Trigonal MgYCuP2 from first principles

The starting structure is a calculated one, made by putting other elements into a structure from the Materials Project or the Crystallography Open Database and relaxing it with the learned potential PET-OMat.

Method
We optimised the atoms and lattice with plane-wave r2SCAN in VASP, keeping the symmetry. We then ran the hybrid HSE06 (VASP) on the result. For comparison we relaxed it with PBEsol (VASP).

Computing times, on virtual CPUs of a shared Intel Xeon server
Method | k-points | One run
r2SCAN (VASP) | 8×8×4 | not given
r2SCAN (GPAW) | 8×8×4 | 1.8 min on 2 CPUs
PBEsol (VASP) | 8×8×4 | not given
mBJ (VASP) | 8×8×4 | not given
MS-B86bl (VASP) | 8×8×4 | not given
HSE06 (VASP) | 4×4×2 | not given
HSE12s (VASP) | 4×4×2 | not given
RPA@r2SCAN (VASP) | n/a | not given
One run is the wall time to compute the 5-atom cell from scratch, at fixed geometry with those k-points, plus any analysis of its bands, orbitals and charges, which differs between methods. The RPA's time for a cell covers about twenty starts of its program, on the primitive cell and several k-meshes, which count as one run.

The formation energy's elemental references include orthorhombic P.

Structure
{"space_group": "P3m1 (No. 156)", "abc_angstrom": [4.022, 4.022, 6.736], "angles": [90, 90, 120], "sites": [["Mg", "1b", 0.3333, 0.6667, 0.4004], ["P", "1b", 0.3333, 0.6667, 0.768], ["P", "1c", 0.6667, 0.3333, 0.2593], ["Cu", "1c", 0.6667, 0.3333, 0.6748], ["Y", "1a", 0, 0, 0.0009]]}

Stability
At 0 K, PBEsol finds no imaginary vibration at the zone centre. The RPA's numerical error is about 5 meV per atom in a crystal with a clear gap and 15 in one without, or at times three times that, so it doesn't resolve smaller differences. In RPA@r2SCAN (VASP), at the r2SCAN geometry, this crystal's formation energy from the elements is −1.068 eV/atom.

Properties
Property | r2SCAN | HSE06 | PBEsol
Band gap (eV) | 0.43 | 0.82 | 0.17
Formation energy (eV/atom) | −1.068 | n/a | −0.934
Volume per atom (Å³) | 18.88 | n/a | 18.38
Bulk modulus (GPa) | 85 | n/a | 82
Harmonic-mean electron mass (m_e) | 0.459 | n/a | n/a
Harmonic-mean hole mass (m_e) | 0.28 | n/a | n/a

In r2SCAN the gap is indirect; the valence edge is mainly P p and Cu d; the conduction edge is mainly Y d and Cu d. Local-orbital vdW-DF2 in the program SIESTA disagrees on the volume per atom, giving 20.27 Å³.